Relaxed structures: SnClI

In SnClI, one Cl atom in 8 was replaced by Se or Br. All runs used one cell of 24 atoms, in which the atoms and the lattice relaxed.

SnClI (Pnma), relaxed in r2SCAN+rVV10 (VASP):
{"group": "Pnma", "cell": {"a": 8.526, "b": 4.387, "c": 10.144}, "sites": [["Cl", "4c", 0.143, 0.75, 0.9466], ["I", "4c", 0.0099, 0.75, 0.33], ["Sn", "4c", 0.1426, 0.25, 0.1487]]}

SnClI (Pnma), relaxed in rev-vdW-DF2 (VASP):
{"group": "Pnma", "cell": {"a": 8.439, "b": 4.385, "c": 10.081}, "sites": [["Cl", "4c", 0.1456, 0.75, 0.9462], ["I", "4c", 0.0095, 0.75, 0.3313], ["Sn", "4c", 0.1528, 0.25, 0.147]]}

SnClI (Pnma), relaxed in vdW-DF3-opt1 (Quantum ESPRESSO):
{"group": "Pnma", "cell": {"a": 8.34, "b": 4.351, "c": 9.961}, "sites": [["Cl", "4c", 0.1456, 0.75, 0.9459], ["I", "4c", 0.0103, 0.75, 0.332], ["Sn", "4c", 0.1558, 0.25, 0.1468]]}

Se substituting for Cl in SnClI (Pnma), 1 in 8, spin-polarized, relaxed in r2SCAN+rVV10 (VASP):
24
Lattice="0 -8.6984 0 8.5917 -4.3492 -0.0466 -0.0571 4.3492 10.2081" pbc="T T T"
Cl 1.306 -5.397 0.554
Cl 1.306 -1.127 0.554
Sn 7.454 -9.86 1.337
Sn 7.454 -5.362 1.337
I 4.272 -7.611 1.74
I 4.243 -3.262 1.758
I 8.494 -7.611 3.31
I 8.454 -3.262 3.296
Sn 3.091 -5.444 3.585
Sn 3.091 -1.08 3.585
Cl 5.493 -5.427 4.59
Cl 5.493 -1.097 4.59
Cl 3.019 -7.611 5.64
Cl 3.005 -3.262 5.601
Sn 5.437 -3.262 6.568
Sn 5.465 -7.611 6.733
I 0.012 -5.433 6.825
I 0.012 -1.091 6.825
I 4.253 -5.416 8.459
I 4.253 -1.108 8.459
Sn 1.188 1.087 8.611
Sn 1.122 -3.262 8.738
Cl 7.337 -3.262 9.584
Se 7.162 -7.611 9.659

Se substituting for Cl in SnClI (Pnma), 1 in 8, spin-polarized, relaxed in rev-vdW-DF2 (VASP):
24
Lattice="0 -8.687 0 8.4914 -4.3435 -0.048 -0.0584 4.3435 10.1481" pbc="T T T"
Cl 1.294 -5.389 0.553
Cl 1.294 -1.127 0.553
Sn 7.251 -9.829 1.34
Sn 7.251 -5.373 1.34
I 4.216 -7.601 1.698
I 4.209 -3.258 1.72
I 8.433 -7.601 3.322
I 8.379 -3.258 3.289
Sn 2.976 -5.437 3.582
Sn 2.976 -1.078 3.582
Cl 5.463 -5.42 4.55
Cl 5.463 -1.096 4.55
Cl 2.955 -7.601 5.599
Cl 2.953 -3.258 5.575
Sn 5.471 -3.258 6.503
Sn 5.517 -7.601 6.689
I 0.008 -5.427 6.766
I 0.008 -1.089 6.766
I 4.204 -5.412 8.419
I 4.204 -1.103 8.419
Sn 1.255 1.086 8.604
Sn 1.161 -3.258 8.715
Se 7.043 -7.601 9.546
Cl 7.211 -3.258 9.519

Br substituting for Cl in SnClI (Pnma), 1 in 8, relaxed in r2SCAN+rVV10 (VASP):
24
Lattice="0 -8.7681 0 8.5774 -4.3841 0.0262 0.032 4.3841 10.2212" pbc="T T T"
Cl 1.236 -5.47 0.557
Cl 1.236 -1.107 0.557
Sn 7.399 -9.844 1.597
Sn 7.399 -5.5 1.597
I 4.224 -7.672 1.75
I 4.221 -3.288 1.766
I 8.562 -7.672 3.445
I 8.527 -3.288 3.413
Sn 3.092 -5.485 3.59
Sn 3.092 -1.091 3.59
Cl 5.528 -5.489 4.579
Cl 5.528 -1.087 4.579
Cl 3.072 -7.672 5.65
Cl 3.086 -3.288 5.651
Sn 5.493 -7.672 6.618
Sn 5.507 -3.288 6.637
I 0.12 -5.489 6.848
I 0.12 -1.087 6.848
I 4.351 -5.464 8.463
I 4.351 -1.112 8.463
Sn 1.284 -3.288 8.633
Sn 1.225 1.096 8.737
Br 7.284 -7.672 9.684
Cl 7.375 -3.288 9.717

Br substituting for Cl in SnClI (Pnma), 1 in 8, relaxed in rev-vdW-DF2 (VASP):
24
Lattice="0 -8.7596 0 8.4932 -4.3798 0.0256 0.0311 4.3798 10.172" pbc="T T T"
Cl 1.249 -5.473 0.554
Cl 1.249 -1.097 0.554
Sn 7.25 -9.832 1.576
Sn 7.25 -5.497 1.576
I 4.188 -7.665 1.732
I 4.179 -3.285 1.746
I 8.487 -7.665 3.441
I 8.448 -3.285 3.41
Sn 2.978 -5.479 3.588
Sn 2.978 -1.091 3.588
Cl 5.498 -5.48 4.555
Cl 5.498 -1.09 4.555
Cl 3.018 -7.665 5.627
Cl 3.032 -3.285 5.627
Sn 5.516 -7.665 6.573
Sn 5.535 -3.285 6.586
I 0.109 -5.484 6.801
I 0.109 -1.085 6.801
I 4.302 -5.458 8.436
I 4.302 -1.112 8.436
Sn 1.359 -3.285 8.611
Sn 1.286 1.095 8.7
Br 7.193 -7.665 9.625
Cl 7.279 -3.285 9.672

Br substituting for Cl in SnClI (Pnma), 1 in 8, relaxed in vdW-DF3-opt1 (Quantum ESPRESSO):
24
Lattice="0 -8.6913 0 8.3916 -4.3457 0.0263 0.032 4.3457 10.0476" pbc="T T T"
Cl 1.232 -5.429 0.552
Cl 1.232 -1.09 0.552
Sn 7.134 -9.755 1.557
Sn 7.134 -5.455 1.557
I 4.128 -7.605 1.701
I 4.125 -3.259 1.719
I 8.373 -7.605 3.411
I 8.339 -3.259 3.378
Sn 2.916 -5.437 3.547
Sn 2.916 -1.082 3.547
Cl 5.435 -5.44 4.496
Cl 5.435 -1.078 4.496
Cl 2.984 -7.605 5.558
Cl 3 -3.259 5.56
Sn 5.481 -7.605 6.483
Sn 5.499 -3.259 6.503
I 0.114 -5.442 6.712
I 0.114 -1.077 6.712
I 4.261 -5.415 8.338
I 4.261 -1.104 8.338
Sn 1.372 -3.259 8.51
Sn 1.295 1.086 8.599
Br 7.111 -7.605 9.508
Cl 7.189 -3.259 9.554
